Relaxed structures: CaAlSi

Films of CaAlSi with (11-20) faces were cut to different thicknesses. Each has the bulk's composition, and bare surfaces. Indices refer to the conventional cell of the ordered crystal (P-6m2). The in-plane lattice was held at the bulk's, and all atoms relaxed.

The (11-20) surface of CaAlSi (P-6m2), 6.3 Å film, relaxed in PBE (GPAW):
9
Lattice="4.3773 0 0 0 7.2979 0 0 0 17.2083" pbc="T T F"
Si 2.189 1.31 6.406
Ca 0 3.512 6.477
Al 2.189 6.163 6.461
Ca 0 0.015 8.604
Al 2.189 2.343 8.604
Si 2.189 4.864 8.604
Ca 0 3.512 10.731
Al 2.189 6.163 10.747
Si 2.189 1.31 10.802

The (11-20) surface of CaAlSi (P-6m2), 10.5 Å film, relaxed in PBE (GPAW):
15
Lattice="4.3773 0 0 0 7.2979 0 0 0 21.4166" pbc="T T F"
Al 2.189 6.097 6.286
Si 2.189 1.28 6.44
Ca 0 3.491 6.358
Ca 0 0.007 8.499
Si 2.189 4.913 8.537
Al 2.189 2.429 8.562
Si 2.189 1.249 10.708
Ca 0 3.672 10.708
Al 2.189 6.082 10.708
Ca 0 0.007 12.918
Al 2.189 2.429 12.855
Si 2.189 4.913 12.88
Si 2.189 1.28 14.977
Ca 0 3.491 15.059
Al 2.189 6.097 15.131
